Relaxed structures: TiSiO4

Films of TiSiO4 were cut with (010) or (100) faces. Each has the bulk's composition, and bare surfaces. Indices refer to the conventional cell of the ordered crystal (Pmn21). The in-plane lattice was held at the bulk's, and all atoms relaxed.

The (010) surface of TiSiO4 (Pmn21), 9.0 Å film, relaxed in PBE (GPAW):
12
Lattice="4.4291 0 0 0 2.8346 0 0 0 21.3329" pbc="T T F"
O 2.829 1.417 6.408
Ti 2.359 0 7.466
O 1.219 1.417 8.306
O 3.655 0 8.844
Si 0.09 1.417 9.642
O 0.921 0 10.468
O 3.136 1.417 10.865
Si 2.304 0 11.691
O 1.44 1.417 12.489
O 3.433 0 13.027
Ti 0.145 1.417 13.867
O 0.615 0 14.925
